Tetragonal Ag2CuPS4 from first principles

Ag2CuPS4 was built from Li2CuAsS4 (I-42m) by replacing As by P, then replacing Li by Ag.

We optimised the atoms and lattice with plane-wave PBEsol in GPAW, keeping the symmetry. We then ran the hybrid HSE06 (Quantum ESPRESSO) on the result. For comparison we relaxed it with rVV10+U (VASP; U = 5.2 eV on Cu d).

Computing times, on virtual CPUs of a shared AMD EPYC server
Method | k-points | One run
PBEsol (GPAW) | 7×7×7 | 5 min on 2 CPUs
rVV10+U (VASP) | 7×7×7 | not given
r2SCAN (VASP) | 7×7×7 | not given
HSE06 (Quantum ESPRESSO) | 4×4×4 | not given
One run is the wall time to compute the 8-atom cell from scratch, at fixed geometry with those k-points, plus any analysis of its bands, orbitals and charges, which differs between methods.

The formation energy's elemental references include orthorhombic P and the S8 molecule. Optical values are for the mean permittivity over polarisations, from direct transitions, broadened by 0.1 eV or more, and lack excitons, local fields and phonons. They have a k-mesh of their own (14×14×14), which can leave them a few per cent off. For HSE06 they come from the transitions of PBEsol, all moved by the difference between the direct gaps, which can jump by a few tenths of an eV where that gap changes its k-point or its bands. The onset of absorption is not the band gap. In tests on known crystals, it was typically 23% too low in PBEsol and 8% too low in r2SCAN, but 9% too high with the hybrid HSE06. In tests on transparent crystals, the index at 589 nm was typically 11% too high in PBEsol and 6% too high in r2SCAN, and 3 or 4% off with the hybrid HSE06.

{"space_group": "I-42m (No. 121)", "abc_angstrom": [5.194, 5.194, 11.508], "angles": [90, 90, 90], "sites": [["Ag", "4d", 0, 0.5, 0.25], ["S", "8i", 0.2675, 0.2675, 0.1045], ["Cu", "2a", 0, 0, 0], ["P", "2b", 0, 0, 0.5]]}

Property | Method and value
Band gap (eV) | PBEsol gives 0.70, HSE06 gives 1.90, rVV10+U gives 0.71
Formation energy (eV/atom) | PBEsol gives −0.202
Volume per atom (Å³) | PBEsol gives 19.40, rVV10+U gives 20.82
Onset of strong absorption (10 per μm), in eV | PBEsol gives 1.63, HSE06 gives 2.62
Reflectance at 589 nm (%) | PBEsol gives 32.8, HSE06 gives 27.7
Refractive index at 589 nm | PBEsol gives 3.31, HSE06 gives 3.22

In PBEsol the gap is indirect; the valence edge is mainly S p, Ag d and Cu d. The hybrid DSH in the program VASP has no result, as it needs a permittivity, and no sound one was reached.

A sample of this composition has been made, with a cell that fits Pmn21 (Guo et al., 2026).

At 0 K, the machine-learned potential MACE-MPA-0 finds no imaginary vibration in a supercell of 64 atoms.